Computed properties of TiBiMn2O6 (R3)

TiBiMn2O6 was built from TiBiFe2O6 (R3; itself made from BiFeO3 by substitution) by replacing Fe by Mn.

We optimised the atoms and lattice with plane-wave PBE in Quantum ESPRESSO, keeping the symmetry. For comparison we relaxed it with the machine-learned potential PET-OMat-S.

Computing times, on virtual CPUs of a shared server
Method | k-points | One run
PBE (Quantum ESPRESSO) | 7×7×7 | 4 min on 8 CPUs
r2SCAN (VASP) | 7×7×7 | not given
PET-OMat-S | n/a | under 1 s on 1 CPU
One run is the wall time to compute the 10-atom cell from scratch, at fixed geometry with those k-points, plus any analysis of its bands, orbitals and charges, which differs between methods.

A machine-learned potential finds that this structure, once disturbed, distorts and gains at least 16 meV per atom. The density of states is a broadened average over interpolated bands, and can be 20% or more from the value at the Fermi level itself. PBE often misses the gap of magnetic compounds like this one. The formation energy's elemental references include antiferromagnetic fcc Mn. Bulk TiBiMn2O6 was computed with one antiparallel order, which can lower its symmetry. At its relaxed geometry under PBE, the parallel order ends within 15 meV per magnetic atom, so the true order is left open.

data_TiBiMn2O6
_symmetry_space_group_name_H-M 'R3'
_symmetry_Int_Tables_number 146
_cell_length_a 5.297
_cell_length_b 5.297
_cell_length_c 14.851
_cell_angle_alpha 90
_cell_angle_beta 90
_cell_angle_gamma 120
loop_
_atom_site_label
_atom_site_fract_x
_atom_site_fract_y
_atom_site_fract_z
O1 0.6512 0.0066 0.2082
O2 0.0184 0.4099 0.0576
Ti1 0 0 0.4843
Mn1 0 0 0.7908
Mn2 0 0 0.2712
Bi1 0 0 0.0027

Property | PBE | PET-OMat-S
Formation energy (eV/atom) | −1.853 | n/a
Spin moment per atom (μB) | 0.10 | n/a
Volume per atom (Å³) | 12.03 | 12.35
Density of states at E_F (states/eV per atom) | 0.51 | n/a

It has no band gap in PBE, and the states at the Fermi level are mainly Mn d and O p.

At 0 K, PET-OMat-S finds it unstable, with imaginary vibration at the zone centre (down to 410i cm⁻¹).